Cubic Fe3Au from first principles

Fe3Au was built from Au (Fm-3m) by replacing 75% of the Au by Ag in an ordered pattern, then replacing Ag by Fe.

The geometry is from PBEsol (Quantum ESPRESSO, 50 Ry cutoff) under symmetry constraints. Values from the machine-learned potential MACE-MPA-0 and revPBE (VASP) follow a separate relaxation.

Computing times, on virtual CPUs of a shared server
Method | k-points | One run
PBEsol (Quantum ESPRESSO) | 9×9×9 | 1.7 min on 2 CPUs
revPBE (VASP) | 9×9×9 | not given
MACE-MPA-0 | n/a | under 1 s on 1 CPU
One run is the wall time to compute the 4-atom cell from scratch, at fixed geometry with those k-points, plus any analysis of its bands, orbitals and charges, which differs between methods.

The density of states is a broadened average over interpolated bands, and can be 20% or more from the value at the Fermi level itself. In a related crystal, the spin moment per atom and mean Fermi velocity still moved on a denser k-mesh. The Fermi velocity is from interpolated bands, which at times puts it 10 to 20% too low. Bulk Fe3Au was computed with parallel spins. At its relaxed geometry under PBEsol, one antiparallel start ends about 155 meV per magnetic atom higher, and no other order was tried.

Formation energy (eV/atom): PBEsol gives 0.138, MACE-MPA-0 gives 0.140, revPBE gives 0.109
Spin moment per atom (μB): PBEsol gives 1.97, revPBE gives 2.05
Volume per atom (Å³): PBEsol gives 12.76, MACE-MPA-0 gives 13.52, revPBE gives 13.75
Bulk modulus (GPa): MACE-MPA-0 gives 164
Density of states at E_F (states/eV per atom): PBEsol gives 0.96, revPBE gives 1.08
Mean Fermi velocity (10⁵ m/s): PBEsol gives 3.4, revPBE gives 3.1

It has no band gap in PBEsol, and the states at the Fermi level are mainly Fe d.

At 0 K, MACE-MPA-0 finds no imaginary vibration in a supercell of 32 atoms. In PBEsol it is unstable against its elements.

The crystal is cubic (Pm-3m). Its primitive cell in extended XYZ format, in Å:
4
Lattice="-3.7093 0 0 0 0 3.7093 0 3.7093 0" pbc="T T T"
Fe 0 0 0
Fe 0 1.855 1.855
Fe -1.855 1.855 0
Au -1.855 0 1.855